Monoclinic LiScN2O7 from first principles

This crystal was modelled from LiScAs2O7 (C2) by replacing As by N.

VASP relaxed the cell in PBE, with PBE PAW potentials (Li_sv, N, O, Sc_sv), a 520 eV cutoff, Gaussian smearing of 0.02 eV. A copy was also relaxed with the machine-learned potential SevenNet-0.

Computing times, on virtual CPUs of a shared server
Method | k-points | One run
PBE (VASP) | 5×5×5 | 90 s on 1 CPU
SevenNet-0 | n/a | under 1 s on 1 CPU
One run is the wall time to compute the 11-atom cell from scratch, at fixed geometry with those k-points, plus any analysis of its bands, orbitals and charges, which differs between methods.

A machine-learned potential finds that this structure, once disturbed, distorts and gains at least 179 meV per atom.

{"space_group": "C2 (No. 5)", "abc_angstrom": [6.69, 8.057, 4.288], "angles": [90, 102.41, 90], "sites": [["Li", "2a", 0, 0.1894, 0], ["O", "4c", 0.1522, 0.4464, 0.3111], ["O", "4c", 0.163, 0.8227, 0.2706], ["O", "2b", 0, 0.0596, 0.5], ["O", "4c", 0.257, 0.0871, 0.2282], ["Sc", "2a", 0, 0.6379, 0], ["N", "4c", 0.285, 0.4625, 0.5821]]}

Sc has 6 O at 2.05 to 2.15 Å; N has 4 O at 1.30 to 1.74 Å.

Property | PBE | SevenNet-0
Band gap (eV) | 2.06 | n/a
Formation energy (eV/atom) | −0.949 | −1.024
Volume per atom (Å³) | 10.26 | 10.16
Harmonic-mean electron mass (m_e) | 1.280 | n/a
Mean electronic permittivity | 4.35 | n/a
Highest TO phonon at Γ (cm⁻¹) | 1080 | 1127

In PBE the gap is indirect; the valence edge is mainly O p; the conduction edge is mainly N p, O p and Sc d.

At 0 K, PBE finds it unstable, with imaginary vibration at the zone centre (down to 408i cm⁻¹).